Relaxed structures: BPO4

The B and P atoms of BPO4 were arranged in different patterns on the sites that they share. All patterns used one cell of 18 atoms with 6 of these sites, and the atoms and the lattice relaxed.

BPO4 (P1), relaxed in PBEsol (VASP):
18
Lattice="-4.5218 0.0829 0.0872 2.3332 -3.9669 -0.1249 -0.1953 0.2084 10.1951" pbc="T T T"
O -2.771 -2.085 0.583
O -0.501 -1.47 1.207
P 0.944 -1.708 1.753
O -3.094 -0.316 2.414
O 1.003 -2.804 2.799
B 0.122 -3.827 3.426
O -1.342 -0.922 3.99
O -0.731 -3.284 4.436
P -1.23 -1.994 5.122
O -2.611 -2.297 5.691
O -0.259 -1.498 6.182
B -3.413 -1.704 6.838
O -2.862 -0.437 7.212
O 1.04 -2.738 7.819
B -1.922 0.035 8.042
O -1.386 -0.791 9.091
O -1.074 -3.246 9.797
P -1.503 -1.889 10.114

BPO4 (C2), relaxed in PBEsol (VASP):
{"group": "C2", "cell": {"a": 7.468, "b": 4.894, "c": 10.274, "beta": 91.45}, "sites": [["B", "2b", 0, 0.4657, 0.5], ["B", "4c", 0.2042, 0.1373, 0.3872], ["O", "4c", 0.0473, 0.4272, 0.8836], ["O", "4c", 0.053, 0.2882, 0.3901], ["O", "4c", 0.15, 0.645, 0.5362], ["O", "4c", 0.1542, 0.7923, 0.0505], ["O", "4c", 0.167, 0.9717, 0.7983], ["O", "4c", 0.1997, 0.9446, 0.2765], ["P", "2a", 0, 0.6107, 0], ["P", "4c", 0.2095, 0.2597, 0.8164]]}
